Relaxed structures: HgZn2S3

In HgZn2S3, one Hg atom in 4 was replaced by Li, Ag or Bi. All runs used one cell of 24 atoms, in which the atoms and the lattice relaxed.

HgZn2S3 (P21), relaxed in r2SCAN:
{"group": "P2_1", "cell": {"a": 3.898, "b": 6.399, "c": 10.528, "beta": 100.66}, "sites": [["Hg", "2a", 0.2161, 0.0041, 0.4322], ["S", "2a", 0.1004, 0.1325, 0.2008], ["S", "2a", 0.2115, 0.6062, 0.4229], ["S", "2a", 0.4452, 0.1315, 0.8906], ["Zn", "2a", 0.1045, 0.5002, 0.209], ["Zn", "2a", 0.4488, 0.5005, 0.8978]]}

HgZn2S3 (P21), relaxed in PBEsol:
{"group": "P2_1", "cell": {"a": 3.875, "b": 6.36, "c": 10.431, "beta": 100.7}, "sites": [["Hg", "2a", 0.2162, 0.0032, 0.4325], ["S", "2a", 0.1006, 0.1326, 0.2012], ["S", "2a", 0.212, 0.6068, 0.4239], ["S", "2a", 0.445, 0.1318, 0.8902], ["Zn", "2a", 0.1047, 0.5, 0.2092], ["Zn", "2a", 0.4487, 0.5006, 0.8976]]}

HgZn2S3 (P21), relaxed in r2SCAN+D4:
{"group": "P2_1", "cell": {"a": 3.881, "b": 6.374, "c": 10.493, "beta": 100.65}, "sites": [["Hg", "2a", 0.2158, 0.0043, 0.4317], ["S", "2a", 0.1003, 0.1327, 0.2005], ["S", "2a", 0.2115, 0.6059, 0.4228], ["S", "2a", 0.4452, 0.1316, 0.8906], ["Zn", "2a", 0.1045, 0.5002, 0.2089], ["Zn", "2a", 0.4489, 0.5003, 0.8979]]}

Li substituting for Hg in HgZn2S3 (P21), 1 in 4, relaxed in r2SCAN:
24
Lattice="-3.8317 -0.0038 6.3797 -3.8246 0.0083 -6.3753 -1.9079 -10.3022 0.0108" pbc="T T T"
S -3.826 -2.13 -4.044
S -5.858 -5.904 -3.808
Zn -5.731 -8.119 -3.185
Hg -3.817 -4.543 -3.223
Zn -5.774 -1.099 -3.216
S -5.733 -8.177 -0.83
S -7.655 -4.357 -0.839
S -5.745 -1.115 -0.845
S -1.912 -1.112 -0.848
S -3.824 -4.343 -0.684
Zn -7.654 -9.233 -0.001
Zn -3.818 -9.233 0.009
Zn -7.659 -2.197 -0.01
Hg -5.801 -5.78 0.075
Hg -1.849 -5.78 0.084
Zn -3.828 -2.126 0.053
S -7.656 -9.189 2.358
S -3.82 -9.203 2.362
S -3.833 -2.177 2.362
S -5.619 -5.913 2.562
Zn -5.739 -8.127 3.186
Li -3.827 -4.439 3.155
Zn -5.711 -1.097 3.16
S -5.741 -8.177 5.543

Li substituting for Hg in HgZn2S3 (P21), 1 in 4, relaxed in PBEsol:
24
Lattice="-3.8031 -0.0055 6.3346 -3.7964 0.0077 -6.3304 -1.8968 -10.2306 0.0117" pbc="T T T"
S -3.798 -2.125 -4.011
S -5.821 -5.861 -3.784
Zn -5.692 -8.061 -3.16
Hg -3.789 -4.522 -3.199
Zn -5.729 -1.094 -3.193
S -5.697 -8.113 -0.821
S -7.595 -4.331 -0.838
S -5.704 -1.108 -0.84
S -1.897 -1.105 -0.843
S -3.794 -4.318 -0.683
Zn -7.603 -9.168 0
Zn -3.796 -9.168 0.011
Zn -7.602 -2.187 -0.007
Zn -3.8 -2.113 0.05
Hg -5.753 -5.737 0.077
Hg -1.834 -5.736 0.081
S -7.604 -9.128 2.343
S -3.795 -9.142 2.348
S -3.805 -2.166 2.345
S -5.571 -5.873 2.545
Li -3.799 -4.403 3.128
Zn -5.671 -1.091 3.138
Zn -5.702 -8.075 3.166
S -5.706 -8.115 5.507

Li substituting for Hg in HgZn2S3 (P21), 1 in 4, relaxed in r2SCAN+D4:
24
Lattice="-3.8148 -0.0034 6.3541 -3.8065 0.0087 -6.3491 -1.8981 -10.2653 0.011" pbc="T T T"
S -3.809 -2.121 -4.029
S -5.836 -5.882 -3.788
Zn -5.704 -8.09 -3.17
Hg -3.796 -4.526 -3.216
Zn -5.747 -1.097 -3.2
S -5.706 -8.148 -0.825
S -7.62 -4.338 -0.843
S -5.719 -1.109 -0.841
S -1.904 -1.107 -0.845
S -3.805 -4.325 -0.683
Zn -7.618 -9.2 0.002
Zn -3.8 -9.2 0.012
Zn -7.624 -2.188 -0.01
Hg -5.774 -5.759 0.073
Hg -1.839 -5.759 0.084
Zn -3.81 -2.118 0.054
S -7.62 -9.155 2.35
S -3.802 -9.173 2.354
S -3.816 -2.176 2.355
S -5.585 -5.891 2.554
Li -3.808 -4.421 3.14
Zn -5.685 -1.092 3.149
Zn -5.712 -8.097 3.175
S -5.715 -8.147 5.522

Ag substituting for Hg in HgZn2S3 (P21), 1 in 4, relaxed in r2SCAN:
24
Lattice="-3.8516 0.0027 6.4015 -3.8496 -0.0052 -6.4003 -1.9286 -10.355 -0.006" pbc="T T T"
S -3.849 -2.111 -4.05
S -5.811 -5.973 -3.867
Zn -5.771 -8.192 -3.21
Hg -3.852 -4.503 -3.211
Zn -5.799 -1.084 -3.215
S -5.777 -8.243 -0.855
S -5.777 -1.125 -0.848
S -1.924 -1.121 -0.848
S -7.706 -4.366 -0.745
S -3.853 -4.372 -0.68
Zn -7.705 -9.294 -0.019
Zn -3.852 -9.291 -0.01
Hg -1.892 -5.851 0.009
Hg -5.816 -5.848 0.008
Zn -7.701 -2.178 0.002
Zn -3.85 -2.149 0.031
S -7.707 -9.239 2.345
S -3.849 -9.231 2.351
S -3.848 -2.125 2.356
S -5.746 -5.972 2.533
Zn -5.785 -8.192 3.185
Ag -3.857 -4.506 3.156
Zn -5.75 -1.084 3.186
S -5.782 -8.239 5.542

Ag substituting for Hg in HgZn2S3 (P21), 1 in 4, relaxed in PBEsol:
24
Lattice="-3.8277 0.0021 6.3626 -3.8265 -0.0033 -6.3618 -1.9152 -10.2455 -0.0042" pbc="T T T"
S -3.827 -2.096 -4.027
S -5.787 -5.889 -3.843
Zn -5.736 -8.097 -3.191
Hg -3.829 -4.467 -3.183
Zn -5.765 -1.077 -3.199
S -5.74 -8.15 -0.851
S -7.656 -4.331 -0.754
S -5.742 -1.117 -0.847
S -1.913 -1.114 -0.847
S -3.828 -4.337 -0.678
Zn -7.656 -9.191 -0.019
Zn -3.827 -9.19 -0.011
Hg -5.78 -5.782 0.023
Hg -1.877 -5.784 0.022
Zn -7.655 -2.16 0.002
Zn -3.827 -2.129 0.029
S -7.658 -9.135 2.329
S -3.825 -9.131 2.335
S -3.827 -2.121 2.342
S -5.696 -5.887 2.52
Zn -5.747 -8.097 3.166
Ag -3.829 -4.453 3.152
Zn -5.716 -1.076 3.163
S -5.744 -8.147 5.508

Ag substituting for Hg in HgZn2S3 (P21), 1 in 4, relaxed in r2SCAN+D4:
24
Lattice="-3.8341 0.004 6.3759 -3.8315 -0.0067 -6.3742 -1.9201 -10.3204 -0.0082" pbc="T T T"
S -3.831 -2.103 -4.034
S -5.786 -5.954 -3.853
Zn -5.745 -8.165 -3.199
Hg -3.836 -4.486 -3.2
Zn -5.771 -1.081 -3.2
S -5.75 -8.217 -0.854
S -5.749 -1.121 -0.845
S -1.916 -1.116 -0.845
S -3.836 -4.356 -0.676
S -7.671 -4.349 -0.744
Zn -7.669 -9.264 -0.019
Zn -3.835 -9.261 -0.01
Hg -5.791 -5.833 0.006
Hg -1.882 -5.836 0.005
Zn -7.666 -2.171 0.002
Zn -3.832 -2.142 0.031
S -7.672 -9.209 2.333
S -3.832 -9.2 2.339
S -3.83 -2.117 2.347
S -5.719 -5.952 2.524
Ag -3.839 -4.486 3.139
Zn -5.759 -8.165 3.17
Zn -5.723 -1.08 3.175
S -5.756 -8.213 5.517

Bi substituting for Hg in HgZn2S3 (P21), 1 in 4, relaxed in r2SCAN:
24
Lattice="-3.8424 -0.0708 6.3493 -3.9141 -0.0222 -6.3936 -2.0645 -10.7087 0.0279" pbc="T T T"
S -3.805 -2.159 -4.096
S -5.915 -6.257 -3.825
Zn -5.946 -8.509 -3.195
Zn -5.691 -1.067 -3.249
Hg -4.068 -4.499 -2.849
S -5.907 -8.665 -0.853
S -7.82 -4.587 -0.856
S -5.769 -1.22 -0.893
S -1.893 -1.161 -0.876
S -4.007 -4.549 -0.209
Hg -6.127 -6.278 -0.05
Hg -1.943 -6.121 -0.088
Zn -7.709 -2.333 -0.096
Zn -7.846 -9.738 -0.023
Zn -3.945 -9.668 -0.003
Zn -3.817 -2.175 0.013
S -7.866 -9.628 2.329
S -3.919 -9.559 2.348
S -3.752 -1.934 2.319
S -6.161 -6.46 2.53
Bi -4.145 -4.754 2.728
Zn -5.774 -1.109 3.114
Zn -5.903 -8.659 3.184
S -5.862 -8.637 5.539

Bi substituting for Hg in HgZn2S3 (P21), 1 in 4, relaxed in PBEsol:
24
Lattice="-3.8322 -0.0445 6.3143 -3.8823 -0.0078 -6.3454 -1.9986 -10.5816 0.0213" pbc="T T T"
S -3.825 -2.152 -4.048
S -5.794 -6.141 -3.775
Zn -5.858 -8.387 -3.173
Zn -5.685 -1.033 -3.207
Hg -3.909 -4.463 -2.843
S -7.733 -4.499 -0.861
S -5.757 -1.178 -0.871
S -1.894 -1.14 -0.86
S -5.829 -8.536 -0.848
S -3.921 -4.49 -0.252
Hg -5.997 -6.151 -0.082
Zn -7.686 -2.277 -0.079
Zn -7.761 -9.579 -0.019
Zn -3.882 -9.531 -0.004
Hg -1.848 -6.031 -0.025
Zn -3.815 -2.135 0.009
S -7.79 -9.491 2.32
S -3.867 -9.428 2.335
S -3.778 -1.89 2.306
S -6.117 -6.362 2.473
Bi -4.09 -4.671 2.713
Zn -5.79 -1.08 3.114
Zn -5.837 -8.533 3.18
S -5.795 -8.489 5.515

Bi substituting for Hg in HgZn2S3 (P21), 1 in 4, relaxed in r2SCAN+D4:
24
Lattice="-3.7898 -0.1138 6.3051 -3.9142 -0.0558 -6.3819 -2.1564 -10.6768 0.0277" pbc="T T T"
S -3.701 -2.222 -4.1
S -6.059 -6.252 -3.845
Zn -5.58 -1.124 -3.26
Zn -6.012 -8.497 -3.2
Hg -4.286 -4.506 -2.839
S -5.945 -8.685 -0.87
S -7.836 -4.646 -0.899
S -5.695 -1.271 -0.916
S -1.843 -1.175 -0.885
S -4.097 -4.553 -0.224
Hg -2.058 -6.09 -0.135
Zn -7.617 -2.412 -0.132
Zn -7.865 -9.771 -0.048
Zn -3.987 -9.661 -0.012
Hg -6.229 -6.343 -0.006
Zn -3.748 -2.208 -0.003
S -7.881 -9.662 2.293
S -3.947 -9.561 2.327
S -3.623 -1.975 2.295
S -6.245 -6.497 2.545
Bi -4.285 -4.725 2.698
Zn -5.653 -1.167 3.071
Zn -5.932 -8.69 3.153
S -5.873 -8.65 5.5
